Relaxed structures: Rb2AcOsO6

The amount of Cl in Rb2AcOsO6 was varied, by putting it in place of one O atom in cells of 40 and 10 atoms. In each cell the atoms and the lattice relaxed.

Rb2AcOsO6 (Fm-3m), relaxed in HSE06:
{"group": "Fm-3m", "cell": {"a": 8.686}, "sites": [["Ac", "4a", 0, 0, 0], ["O", "24e", 0, 0, 0.2849], ["Os", "4b", 0, 0, 0.5], ["Rb", "8c", 0.25, 0.25, 0.25]]}

Cl substituting for O in Rb2AcOsO6 (Fm-3m), 4.17% Cl, relaxed in r2SCAN:
{"group": "P4mm", "cell": {"a": 8.683, "c": 9.042}, "sites": [["Ac", "1a", 0, 0, 0.9927], ["Ac", "1b", 0.5, 0.5, 0.9801], ["Ac", "2c", 0, 0.5, 0.4992], ["Cl", "1b", 0.5, 0.5, 0.2767], ["O", "1a", 0, 0, 0.2841], ["O", "1a", 0, 0, 0.7061], ["O", "1b", 0.5, 0.5, 0.7338], ["O", "2c", 0, 0.5, 0.2084], ["O", "2c", 0, 0.5, 0.7879], ["O", "4e", 0, 0.2173, 0.4952], ["O", "4e", 0, 0.2818, 0.9978], ["O", "4f", 0.2159, 0.5, 0.9962], ["O", "4f", 0.2833, 0.5, 0.5215], ["Os", "1a", 0, 0, 0.4954], ["Os", "1b", 0.5, 0.5, 0.533], ["Os", "2c", 0, 0.5, 0.9974], ["Rb", "4d", 0.2392, 0.2392, 0.2421], ["Rb", "4d", 0.2449, 0.2449, 0.7503]]}

Cl substituting for O in Rb2AcOsO6 (Fm-3m), 4.17% Cl, relaxed in PBEsol:
{"group": "P4mm", "cell": {"a": 8.639, "c": 8.983}, "sites": [["Ac", "1a", 0, 0, 0.9921], ["Ac", "1b", 0.5, 0.5, 0.9826], ["Ac", "2c", 0, 0.5, 0.4988], ["Cl", "1b", 0.5, 0.5, 0.2783], ["O", "1a", 0, 0, 0.282], ["O", "1a", 0, 0, 0.7069], ["O", "1b", 0.5, 0.5, 0.7358], ["O", "2c", 0, 0.5, 0.2098], ["O", "2c", 0, 0.5, 0.7863], ["O", "4e", 0, 0.2185, 0.4946], ["O", "4e", 0, 0.2808, 0.9977], ["O", "4f", 0.2173, 0.5, 0.9963], ["O", "4f", 0.2823, 0.5, 0.522], ["Os", "1a", 0, 0, 0.4947], ["Os", "1b", 0.5, 0.5, 0.5341], ["Os", "2c", 0, 0.5, 0.9973], ["Rb", "4d", 0.2388, 0.2388, 0.2414], ["Rb", "4d", 0.2448, 0.2448, 0.7502]]}

Cl substituting for O in Rb2AcOsO6 (Fm-3m), 4.17% Cl, relaxed in r2SCAN+SOC:
{"group": "P4mm", "cell": {"a": 8.678, "c": 9.045}, "sites": [["Ac", "1a", 0, 0, 0.9925], ["Ac", "1b", 0.5, 0.5, 0.9797], ["Ac", "2c", 0, 0.5, 0.499], ["Cl", "1b", 0.5, 0.5, 0.2761], ["O", "1a", 0, 0, 0.2844], ["O", "1a", 0, 0, 0.7064], ["O", "1b", 0.5, 0.5, 0.7337], ["O", "2c", 0, 0.5, 0.2084], ["O", "2c", 0, 0.5, 0.788], ["O", "4e", 0, 0.2176, 0.4955], ["O", "4e", 0, 0.2816, 0.9979], ["O", "4f", 0.2161, 0.5, 0.9967], ["O", "4f", 0.2831, 0.5, 0.5209], ["Os", "1a", 0, 0, 0.4955], ["Os", "1b", 0.5, 0.5, 0.533], ["Os", "2c", 0, 0.5, 0.9975], ["Rb", "4d", 0.2391, 0.2391, 0.2423], ["Rb", "4d", 0.2447, 0.2447, 0.75]]}

Cl substituting for O in Rb2AcOsO6 (Fm-3m), 4.17% Cl, relaxed in HSE06:
{"group": "P4mm", "cell": {"a": 8.663, "c": 9.031}, "sites": [["Ac", "1a", 0, 0, 0.9917], ["Ac", "1b", 0.5, 0.5, 0.9771], ["Ac", "2c", 0, 0.5, 0.5012], ["Cl", "1b", 0.5, 0.5, 0.275], ["O", "1a", 0, 0, 0.2842], ["O", "1a", 0, 0, 0.7067], ["O", "1b", 0.5, 0.5, 0.7335], ["O", "2c", 0, 0.5, 0.2064], ["O", "2c", 0, 0.5, 0.7905], ["O", "4e", 0, 0.215, 0.4956], ["O", "4e", 0, 0.283, 0.9981], ["O", "4f", 0.2141, 0.5, 0.9965], ["O", "4f", 0.2822, 0.5, 0.5213], ["Os", "1a", 0, 0, 0.4956], ["Os", "1b", 0.5, 0.5, 0.5297], ["Os", "2c", 0, 0.5, 0.998], ["Rb", "4d", 0.2399, 0.2399, 0.2427], ["Rb", "4d", 0.2465, 0.2465, 0.7493]]}

Cl substituting for O in Rb2AcOsO6 (Fm-3m), 16.7% Cl, relaxed in r2SCAN:
10
Lattice="0 4.3214 4.3214 4.944 0 4.3214 4.944 4.3214 0" pbc="T T T"
Rb 2.188 2.161 2.161
O 5.095 4.321 2.434
O 5.095 2.434 4.321
Cl 2.717 4.321 4.321
Os 5.251 4.321 4.321
O 7.13 4.321 4.321
Ac 9.585 4.321 4.321
O 5.095 6.209 4.321
O 5.095 4.321 6.209
Rb 7.132 6.482 6.482

Cl substituting for O in Rb2AcOsO6 (Fm-3m), 16.7% Cl, relaxed in PBEsol:
10
Lattice="0 4.2985 4.2985 4.8939 0 4.2985 4.8939 4.2985 0" pbc="T T T"
Rb 2.152 2.149 2.149
O 5.042 4.299 2.41
O 5.042 2.41 4.299
Cl 2.704 4.299 4.299
Os 5.195 4.299 4.299
O 7.071 4.299 4.299
Ac 9.499 4.299 4.299
O 5.042 6.187 4.299
O 5.042 4.299 6.187
Rb 7.045 6.448 6.448

Cl substituting for O in Rb2AcOsO6 (Fm-3m), 16.7% Cl, relaxed in r2SCAN+SOC:
10
Lattice="0 4.3167 4.3167 4.9598 0 4.3167 4.9598 4.3167 0" pbc="T T T"
Rb 2.191 2.158 2.158
O 5.115 4.317 2.429
O 5.115 2.429 4.317
Cl 2.717 4.317 4.317
Os 5.274 4.317 4.317
O 7.157 4.317 4.317
Ac 9.608 4.317 4.317
O 5.115 6.204 4.317
O 5.115 4.317 6.204
Rb 7.15 6.475 6.475

Cl substituting for O in Rb2AcOsO6 (Fm-3m), 16.7% Cl, relaxed in HISS+SOC:
10
Lattice="0 4.2845 4.2845 4.9627 0 4.2845 4.9627 4.2845 0" pbc="T T T"
Rb 2.152 2.142 2.142
O 5.145 4.284 2.422
O 5.145 2.422 4.284
Cl 2.733 4.284 4.284
Os 5.268 4.284 4.284
O 7.155 4.284 4.284
Ac 9.585 4.284 4.284
O 5.145 6.146 4.284
O 5.145 4.284 6.146
Rb 7.115 6.427 6.427

Cl substituting for O in Rb2AcOsO6 (Fm-3m), 16.7% Cl, relaxed in HSE06:
10
Lattice="0 4.3149 4.3149 4.9287 0 4.3149 4.9287 4.3149 0" pbc="T T T"
Rb 2.17 2.157 2.157
O 5.087 4.315 2.44
O 5.087 2.44 4.315
Cl 2.721 4.315 4.315
Os 5.218 4.315 4.315
O 7.115 4.315 4.315
Ac 9.544 4.315 4.315
O 5.087 6.19 4.315
O 5.087 4.315 6.19
Rb 7.098 6.472 6.472
